Relaxed structures: CsH4AlO2F4

One point defect at a time was put into CsH4AlO2F4: F vacancy (site 1 of 2); H interstitial; Cs interstitial. The perfect cell has 24 atoms. Its lattice was held, and the atoms relaxed.

CsH4AlO2F4 (C2/c), relaxed in HSE06:
{"group": "C2/c", "cell": {"a": 11.534, "b": 6.745, "c": 8.914, "beta": 123.34}, "sites": [["Al", "4d", 0.25, 0.25, 0.5], ["Cs", "4e", 0, 0.2233, 0.75], ["F", "8f", 0.0899, 0.177, 0.4711], ["F", "8f", 0.2351, 0.4919, 0.5752], ["H", "8f", 0.058, 0.2805, 0.1663], ["H", "8f", 0.1856, 0.4095, 0.1929], ["O", "8f", 0.1453, 0.3478, 0.2547]]}

CsH4AlO2F4 (C2/c), relaxed in PBEsol:
{"group": "C2/c", "cell": {"a": 11.461, "b": 6.628, "c": 8.821, "beta": 123.7}, "sites": [["Al", "4d", 0.25, 0.25, 0.5], ["Cs", "4e", 0, 0.2273, 0.75], ["F", "8f", 0.0883, 0.173, 0.4721], ["F", "8f", 0.2347, 0.4985, 0.5763], ["H", "8f", 0.0532, 0.277, 0.1622], ["H", "8f", 0.1852, 0.4108, 0.1894], ["O", "8f", 0.1432, 0.3488, 0.2535]]}

CsH4AlO2F4 (C2/c), relaxed in r2SCAN:
{"group": "C2/c", "cell": {"a": 11.498, "b": 6.649, "c": 8.824, "beta": 123.4}, "sites": [["Al", "4d", 0.25, 0.25, 0.5], ["Cs", "4e", 0, 0.227, 0.75], ["F", "8f", 0.092, 0.1694, 0.4758], ["F", "8f", 0.2312, 0.4965, 0.5706], ["H", "8f", 0.0547, 0.2729, 0.1621], ["H", "8f", 0.1828, 0.4054, 0.1887], ["O", "8f", 0.1426, 0.342, 0.2516]]}

CsH4AlO2F4 (C2/c), relaxed in r2SCAN+D3(BJ)-ATM:
{"group": "C2/c", "cell": {"a": 11.482, "b": 6.603, "c": 8.784, "beta": 123.43}, "sites": [["Al", "4d", 0.25, 0.25, 0.5], ["Cs", "4e", 0, 0.2281, 0.75], ["F", "8f", 0.0928, 0.1677, 0.4777], ["F", "8f", 0.2305, 0.4985, 0.5695], ["H", "8f", 0.0537, 0.2707, 0.1605], ["H", "8f", 0.1821, 0.404, 0.1873], ["O", "8f", 0.1416, 0.3405, 0.2504]]}

A neutral H interstitial in CsH4AlO2F4 (C2/c), 24-atom cell, spin-polarized, relaxed in HSE06:
25
Lattice="5.767 -3.3725 0.0373 5.767 3.3725 0.0373 0.8198 -3.3725 7.4523" pbc="T T T"
F 4.586 -2.207 0.237
F 8.09 0.044 0.604
H 7.6 -2.446 0.836
H 5.569 -1.427 1.285
H 6.896 -0.561 1.494
O 2.881 -1.06 1.829
Cs 10.301 -1.478 1.913
O 6.102 -0.932 1.949
H 2.12 -0.625 2.277
H 3.455 -1.503 2.495
F 6.715 -3.283 3.158
F 4.465 -2.174 3.542
Al 6.167 -1.67 3.757
F 7.872 -1.177 3.962
F 5.627 -0.051 4.345
H 8.9 -1.906 5.005
H 10.236 -2.786 5.207
Cs 2.054 -1.859 5.512
O 6.181 -2.359 5.566
O 9.455 -2.384 5.661
H 5.414 -2.787 6.016
H 6.751 -1.909 6.232
F 4.27 -3.476 6.859
F 7.769 -1.216 7.253
Al 9.472 -1.716 7.483

A neutral H interstitial in CsH4AlO2F4 (C2/c), 24-atom cell, spin-polarized, relaxed in PBEsol:
25
Lattice="5.7306 -3.3139 0.0269 5.7306 3.3139 0.0269 0.8021 -3.3139 7.3431" pbc="T T T"
F 4.578 -2.189 0.218
F 8.023 0.007 0.581
H 7.539 -2.418 0.841
H 5.504 -1.44 1.216
H 6.869 -0.553 1.422
O 2.874 -1.039 1.81
Cs 10.22 -1.486 1.864
O 6.053 -0.925 1.892
H 2.086 -0.606 2.268
H 3.461 -1.503 2.488
F 6.675 -3.278 3.097
F 4.41 -2.166 3.488
Al 6.125 -1.645 3.687
F 7.841 -1.136 3.882
F 5.579 -0.007 4.268
H 8.803 -1.842 4.883
H 10.179 -2.734 5.087
Cs 2.036 -1.801 5.447
O 6.151 -2.322 5.482
O 9.374 -2.332 5.553
H 5.357 -2.741 5.946
H 6.731 -1.847 6.159
F 4.24 -3.36 6.758
F 7.683 -1.16 7.141
Al 9.398 -1.677 7.361

A neutral H interstitial in CsH4AlO2F4 (C2/c), 24-atom cell, spin-polarized, relaxed in r2SCAN:
25
Lattice="5.7486 -3.3244 0.0473 5.7486 3.3244 0.0473 0.8306 -3.3244 7.3738" pbc="T T T"
F 4.571 -2.23 0.204
F 8.039 0.009 0.566
H 7.591 -2.43 0.9
H 5.534 -1.457 1.246
H 6.858 -0.577 1.453
O 2.887 -1.095 1.837
Cs 10.267 -1.484 1.913
O 6.06 -0.948 1.911
H 2.128 -0.648 2.284
H 3.461 -1.54 2.507
F 6.72 -3.262 3.161
F 4.459 -2.19 3.549
Al 6.154 -1.642 3.723
F 7.852 -1.107 3.892
F 5.598 -0.014 4.272
H 8.865 -1.822 4.931
H 10.201 -2.712 5.132
O 6.19 -2.285 5.536
Cs 2.058 -1.809 5.48
O 9.42 -2.304 5.588
H 5.422 -2.716 5.989
H 6.759 -1.83 6.205
F 4.297 -3.396 6.834
F 7.76 -1.149 7.219
Al 9.456 -1.694 7.417

A neutral H interstitial in CsH4AlO2F4 (C2/c), 24-atom cell, spin-polarized, relaxed in r2SCAN+D3(BJ)-ATM:
25
Lattice="5.7409 -3.3015 0.0519 5.7409 3.3015 0.0519 0.8358 -3.3015 7.339" pbc="T T T"
F 4.567 -2.226 0.194
F 8.027 -0.004 0.562
H 7.587 -2.416 0.915
H 5.522 -1.458 1.233
H 6.847 -0.578 1.442
O 2.889 -1.098 1.838
Cs 10.253 -1.481 1.914
O 6.047 -0.947 1.898
H 2.127 -0.653 2.284
H 3.463 -1.543 2.509
F 6.714 -3.252 3.158
F 4.455 -2.183 3.549
Al 6.149 -1.63 3.71
F 7.846 -1.09 3.866
F 5.595 0 4.249
H 8.853 -1.797 4.903
H 10.192 -2.685 5.104
O 6.191 -2.26 5.522
Cs 2.06 -1.79 5.46
O 9.408 -2.28 5.56
H 5.421 -2.69 5.974
H 6.759 -1.804 6.191
F 4.301 -3.362 6.811
F 7.755 -1.133 7.202
Al 9.45 -1.683 7.388
